Cubic FeCo8Se8 from first principles

FeCo8Se8 was modelled from FeCo8S8 (Fm-3m) by replacing S by Se.

Method
We optimised the atoms and lattice with plane-wave PBEsol in VASP, keeping the symmetry. We then ran r2SCAN (GPAW) on the result. For comparison we relaxed it with the machine-learned potential PET-OMat-S.

Computing times, on virtual CPUs of a shared server
Method | k-points | One run
PBEsol (VASP) | 6×6×6 | not given
r2SCAN (GPAW) | 6×6×6 | 11 min on 8 CPUs
PET-OMat-S | n/a | under 1 s on 1 CPU
One run is the wall time to compute the 17-atom cell from scratch, at fixed geometry with those k-points, plus any analysis of its bands, orbitals and charges, which differs between methods.

The properties listed below are for a state with no moment on Co or Fe. The density of states is a broadened average over interpolated bands, and can be 20% or more from the value at the Fermi level itself.

Structure
The crystal is cubic (Fm-3m). Its primitive cell in extended XYZ format, in Å:
17
Lattice="0 5.0633 5.0633 5.0633 0 5.0633 5.0633 5.0633 0" pbc="T T T"
Se 7.595 7.595 7.595
Se 2.532 2.532 2.532
Se 5.063 5.063 7.421
Se 5.063 2.706 5.063
Se 2.706 5.063 5.063
Se 5.063 5.063 2.706
Se 5.063 7.421 5.063
Se 7.421 5.063 5.063
Fe 5.063 5.063 5.063
Co 6.308 6.308 8.882
Co 6.308 8.882 6.308
Co 8.882 6.308 6.308
Co 8.882 8.882 8.882
Co 3.819 3.819 1.244
Co 3.819 1.244 3.819
Co 1.244 3.819 3.819
Co 1.244 1.244 1.244

Stability
At 0 K, PET-OMat-S finds no imaginary vibration at the zone centre.

Properties
Property | PBEsol | PET-OMat-S | r2SCAN
Formation energy (eV/atom) | −0.328 | −0.214 | n/a
Volume per atom (Å³) | 15.27 | 16.19 | n/a
Bulk modulus (GPa) | n/a | 95 | n/a
Density of states within 0.4 eV of E_F (states/eV per atom) | 0.57 | n/a | 0.52

It has no band gap in PBEsol, and the states at the Fermi level are mainly Co d. Local-orbital PBE in the program SIESTA disagrees on the formation energy, giving −0.074 eV/atom.